Relaxed structures: YScAlN3

In YScAlN3, one Al atom in 8 (site 1 of 2) was replaced by Si or Zn. All runs used one cell of 48 atoms, in which the atoms and the lattice relaxed.

YScAlN3 (P3m1), relaxed in r2SCAN:
{"group": "P3m1", "cell": {"a": 3.185, "c": 15.586}, "sites": [["Al", "1b", "1/3", "2/3", 0.6729], ["Al", "1c", "2/3", "1/3", 0.8206], ["N", "1a", 0, 0, 0.246], ["N", "1a", 0, 0, 0.7463], ["N", "1b", "1/3", "2/3", 0.4347], ["N", "1b", "1/3", "2/3", 0.8913], ["N", "1c", "2/3", "1/3", 0.0795], ["N", "1c", "2/3", "1/3", 0.601], ["Sc", "1a", 0, 0, 0.5185], ["Sc", "1b", "1/3", "2/3", 0.1631], ["Y", "1a", 0, 0, 0.9854], ["Y", "1c", "2/3", "1/3", 0.3407]]}

YScAlN3 (P3m1), relaxed in PBEsol:
{"group": "P3m1", "cell": {"a": 3.172, "c": 15.494}, "sites": [["Al", "1b", "1/3", "2/3", 0.8211], ["Al", "1c", "2/3", "1/3", 0.6724], ["N", "1a", 0, 0, 0.2459], ["N", "1a", 0, 0, 0.7463], ["N", "1b", "1/3", "2/3", 0.0799], ["N", "1b", "1/3", "2/3", 0.6003], ["N", "1c", "2/3", "1/3", 0.4345], ["N", "1c", "2/3", "1/3", 0.8919], ["Sc", "1a", 0, 0, 0.518], ["Sc", "1c", "2/3", "1/3", 0.1633], ["Y", "1a", 0, 0, 0.9859], ["Y", "1b", "1/3", "2/3", 0.3405]]}

YScAlN3 (P3m1), relaxed in r2SCAN+D3(BJ):
{"group": "P3m1", "cell": {"a": 3.173, "c": 15.532}, "sites": [["Al", "1b", "1/3", "2/3", 0.8204], ["Al", "1c", "2/3", "1/3", 0.673], ["N", "1a", 0, 0, 0.246], ["N", "1a", 0, 0, 0.7463], ["N", "1b", "1/3", "2/3", 0.0795], ["N", "1b", "1/3", "2/3", 0.6012], ["N", "1c", "2/3", "1/3", 0.4349], ["N", "1c", "2/3", "1/3", 0.8911], ["Sc", "1a", 0, 0, 0.5186], ["Sc", "1c", "2/3", "1/3", 0.1631], ["Y", "1a", 0, 0, 0.9852], ["Y", "1b", "1/3", "2/3", 0.3407]]}

Si substituting for Al (site 1 of 2) in YScAlN3 (P3m1), 1 in 8, relaxed in r2SCAN:
{"group": "P3m1", "cell": {"a": 6.346, "c": 15.619}, "sites": [["Al", "1c", "2/3", "1/3", 0.3367], ["Al", "3d", 0.0012, 0.5006, 0.1792], ["Al", "3d", 0.164, 0.328, 0.3267], ["N", "1a", 0, 0, 0.3997], ["N", "1a", 0, 0, 0.9212], ["N", "1b", "1/3", "2/3", 0.2511], ["N", "1b", "1/3", "2/3", 0.7546], ["N", "1c", "2/3", "1/3", 0.1121], ["N", "1c", "2/3", "1/3", 0.5646], ["N", "3d", 0.0013, 0.5006, 0.9217], ["N", "3d", 0.1623, 0.3245, 0.1106], ["N", "3d", 0.1673, 0.3346, 0.5636], ["N", "3d", 0.3075, 0.1538, 0.2501], ["N", "3d", 0.3334, 0.1667, 0.7545], ["N", "3d", 0.5024, 0.0049, 0.3954], ["Sc", "1b", "1/3", "2/3", 0.4823], ["Sc", "1c", "2/3", "1/3", 0.8363], ["Sc", "3d", 0.1668, 0.3335, 0.8366], ["Sc", "3d", 0.3308, 0.1654, 0.4842], ["Si", "1a", 0, 0, 0.1792], ["Y", "1a", 0, 0, 0.6611], ["Y", "1b", "1/3", "2/3", 0.0134], ["Y", "3d", 0.0001, 0.5, 0.6604], ["Y", "3d", 0.3339, 0.1669, 0.0127]]}

Si substituting for Al (site 1 of 2) in YScAlN3 (P3m1), 1 in 8, relaxed in PBEsol:
{"group": "P3m1", "cell": {"a": 6.317, "c": 15.529}, "sites": [["Al", "1c", "2/3", "1/3", 0.3356], ["Al", "3d", 0.1647, 0.3294, 0.3275], ["Al", "3d", 0.5001, 0.0003, 0.1791], ["N", "1a", 0, 0, 0.4003], ["N", "1a", 0, 0, 0.9206], ["N", "1b", "1/3", "2/3", 0.2513], ["N", "1b", "1/3", "2/3", 0.7546], ["N", "1c", "2/3", "1/3", 0.1111], ["N", "1c", "2/3", "1/3", 0.5648], ["N", "3d", 0.0017, 0.5009, 0.9213], ["N", "3d", 0.1614, 0.3227, 0.1103], ["N", "3d", 0.1672, 0.3344, 0.564], ["N", "3d", 0.3101, 0.1551, 0.2503], ["N", "3d", 0.3335, 0.1668, 0.7546], ["N", "3d", 0.502, 0.0039, 0.3964], ["Sc", "1b", "1/3", "2/3", 0.4828], ["Sc", "1c", "2/3", "1/3", 0.8361], ["Sc", "3d", 0.1668, 0.3336, 0.8365], ["Sc", "3d", 0.3312, 0.1656, 0.4843], ["Si", "1a", 0, 0, 0.1777], ["Y", "1a", 0, 0, 0.6611], ["Y", "1b", "1/3", "2/3", 0.0138], ["Y", "3d", 0.0001, 0.5, 0.6605], ["Y", "3d", 0.3341, 0.167, 0.012]]}

Si substituting for Al (site 1 of 2) in YScAlN3 (P3m1), 1 in 8, relaxed in r2SCAN+D3(BJ):
{"group": "P3m1", "cell": {"a": 6.32, "c": 15.564}, "sites": [["Al", "1c", "2/3", "1/3", 0.3357], ["Al", "3d", 0.0005, 0.5002, 0.1796], ["Al", "3d", 0.1644, 0.3288, 0.3269], ["N", "1a", 0, 0, 0.3994], ["N", "1a", 0, 0, 0.9212], ["N", "1b", "1/3", "2/3", 0.2513], ["N", "1b", "1/3", "2/3", 0.7546], ["N", "1c", "2/3", "1/3", 0.1122], ["N", "1c", "2/3", "1/3", 0.5644], ["N", "3d", 0.0015, 0.5007, 0.9217], ["N", "3d", 0.162, 0.3239, 0.111], ["N", "3d", 0.1672, 0.3345, 0.5635], ["N", "3d", 0.3094, 0.1547, 0.2503], ["N", "3d", 0.3335, 0.1667, 0.7546], ["N", "3d", 0.5022, 0.0044, 0.3954], ["Sc", "1b", "1/3", "2/3", 0.4821], ["Sc", "1c", "2/3", "1/3", 0.8363], ["Sc", "3d", 0.1668, 0.3335, 0.8366], ["Sc", "3d", 0.3311, 0.1655, 0.4838], ["Si", "1a", 0, 0, 0.1789], ["Y", "1a", 0, 0, 0.6609], ["Y", "1b", "1/3", "2/3", 0.0139], ["Y", "3d", 0.0001, 0.5, 0.6603], ["Y", "3d", 0.334, 0.167, 0.0127]]}

Zn substituting for Al (site 1 of 2) in YScAlN3 (P3m1), 1 in 8, spin-polarized, relaxed in r2SCAN:
{"group": "P3m1", "cell": {"a": 6.403, "c": 15.543}, "sites": [["Al", "1c", "2/3", "1/3", 0.3255], ["Al", "3d", 0.0021, 0.501, 0.1798], ["Al", "3d", 0.1649, 0.3297, 0.3259], ["N", "1a", 0, 0, 0.3976], ["N", "1a", 0, 0, 0.9211], ["N", "1b", "1/3", "2/3", 0.2554], ["N", "1b", "1/3", "2/3", 0.7538], ["N", "1c", "2/3", "1/3", 0.1079], ["N", "1c", "2/3", "1/3", 0.5653], ["N", "3d", 0.0009, 0.5005, 0.4005], ["N", "3d", 0.1664, 0.3328, 0.5654], ["N", "3d", 0.1737, 0.3474, 0.1072], ["N", "3d", 0.3329, 0.1664, 0.7538], ["N", "3d", 0.3487, 0.1743, 0.2566], ["N", "3d", 0.501, 0.0019, 0.9198], ["Sc", "1b", "1/3", "2/3", 0.4808], ["Sc", "1c", "2/3", "1/3", 0.8376], ["Sc", "3d", 0.1662, 0.3324, 0.8369], ["Sc", "3d", 0.3342, 0.1671, 0.4811], ["Y", "1a", 0, 0, 0.6588], ["Y", "1b", "1/3", "2/3", 0.0116], ["Y", "3d", 0.0001, 0.5, 0.6592], ["Y", "3d", 0.3323, 0.1662, 0.0167], ["Zn", "1a", 0, 0, 0.1758]]}

Zn substituting for Al (site 1 of 2) in YScAlN3 (P3m1), 1 in 8, spin-polarized, relaxed in PBEsol:
{"group": "P3m1", "cell": {"a": 6.375, "c": 15.446}, "sites": [["Al", "1c", "2/3", "1/3", 0.3265], ["Al", "3d", 0.0014, 0.5007, 0.1794], ["Al", "3d", 0.1644, 0.3288, 0.3259], ["N", "1a", 0, 0, 0.3985], ["N", "1a", 0, 0, 0.9207], ["N", "1b", "1/3", "2/3", 0.2555], ["N", "1b", "1/3", "2/3", 0.7539], ["N", "1c", "2/3", "1/3", 0.1075], ["N", "1c", "2/3", "1/3", 0.5655], ["N", "3d", 0.0006, 0.5003, 0.4013], ["N", "3d", 0.1664, 0.3328, 0.5656], ["N", "3d", 0.1735, 0.347, 0.1065], ["N", "3d", 0.3329, 0.1664, 0.7539], ["N", "3d", 0.3483, 0.1741, 0.2568], ["N", "3d", 0.501, 0.002, 0.9194], ["Sc", "1b", "1/3", "2/3", 0.4808], ["Sc", "1c", "2/3", "1/3", 0.8375], ["Sc", "3d", 0.1663, 0.3325, 0.8369], ["Sc", "3d", 0.3341, 0.167, 0.4814], ["Y", "1a", 0, 0, 0.6589], ["Y", "1b", "1/3", "2/3", 0.0116], ["Y", "3d", 0.0001, 0.5001, 0.6592], ["Y", "3d", 0.3322, 0.1661, 0.0164], ["Zn", "1a", 0, 0, 0.1746]]}

Zn substituting for Al (site 1 of 2) in YScAlN3 (P3m1), 1 in 8, spin-polarized, relaxed in r2SCAN+D3(BJ):
{"group": "P3m1", "cell": {"a": 6.378, "c": 15.486}, "sites": [["Al", "1c", "2/3", "1/3", 0.3257], ["Al", "3d", 0.0019, 0.501, 0.1799], ["Al", "3d", 0.1649, 0.3297, 0.3258], ["N", "1a", 0, 0, 0.3975], ["N", "1a", 0, 0, 0.9211], ["N", "1b", "1/3", "2/3", 0.2555], ["N", "1b", "1/3", "2/3", 0.7538], ["N", "1c", "2/3", "1/3", 0.1083], ["N", "1c", "2/3", "1/3", 0.565], ["N", "3d", 0.0008, 0.5004, 0.4002], ["N", "3d", 0.1664, 0.3328, 0.5651], ["N", "3d", 0.1737, 0.3474, 0.1075], ["N", "3d", 0.3329, 0.1664, 0.7538], ["N", "3d", 0.3484, 0.1742, 0.2566], ["N", "3d", 0.501, 0.002, 0.9199], ["Sc", "1b", "1/3", "2/3", 0.4806], ["Sc", "1c", "2/3", "1/3", 0.8376], ["Sc", "3d", 0.1662, 0.3324, 0.837], ["Sc", "3d", 0.3341, 0.1671, 0.4809], ["Y", "1a", 0, 0, 0.6588], ["Y", "1b", "1/3", "2/3", 0.0118], ["Y", "3d", 0.0001, 0.5, 0.6591], ["Y", "3d", 0.3323, 0.1661, 0.0169], ["Zn", "1a", 0, 0, 0.176]]}
